Relaxed structures: Li2Mn2CoO8

Biaxial strain was applied to Li2Mn2CoO8 in the (001) plane. Positive strain is tensile. Indices refer to the conventional cell of the ordered crystal (C2/m). On the hexagonal axes of the simpler crystal in which Mn and Co aren't told apart, (001) is of the type {0001}. The atoms and the rest of the lattice relaxed, so that the only stress is the imposed one.

Li2Mn2CoO8 (C2/m), spin-polarized, relaxed in PBEsol (VASP) (doubtful):
{"group": "C2/m", "cell": {"a": 9.649, "b": 5.596, "c": 5.895, "beta": 125.17}, "sites": [["Co", "2d", 0, 0.5, 0.5], ["Li", "4i", 0.1333, 0, 0.8785], ["Mn", "4f", 0.25, 0.25, 0.5], ["O", "4i", 0.2412, 0.5, 0.7145], ["O", "4i", 0.248, 0, 0.6983], ["O", "8j", 0.0199, 0.2676, 0.3038]]}

Li2Mn2CoO8 (C2/m), -2% biaxial strain in the (001) plane, spin-polarized, relaxed in PBEsol (VASP) (doubtful):
{"group": "C2/m", "cell": {"a": 9.455, "b": 5.484, "c": 5.972, "beta": 124.59}, "sites": [["Co", "2d", 0, 0.5, 0.5], ["Li", "4i", 0.139, 0, 0.8893], ["Mn", "4f", 0.25, 0.25, 0.5], ["O", "4i", 0.2423, 0.5, 0.7135], ["O", "4i", 0.2472, 0, 0.6982], ["O", "8j", 0.0172, 0.2655, 0.3017]]}

Li2Mn2CoO8 (C2/m), +1% biaxial strain in the (001) plane, spin-polarized, relaxed in PBEsol (VASP) (doubtful):
{"group": "C2/m", "cell": {"a": 9.745, "b": 5.652, "c": 5.867, "beta": 125.62}, "sites": [["Co", "2d", 0, 0.5, 0.5], ["Li", "4i", 0.1311, 0, 0.873], ["Mn", "4f", 0.25, 0.25, 0.5], ["O", "4i", 0.2412, 0.5, 0.7153], ["O", "4i", 0.2485, 0, 0.698], ["O", "8j", 0.0208, 0.2687, 0.3048]]}
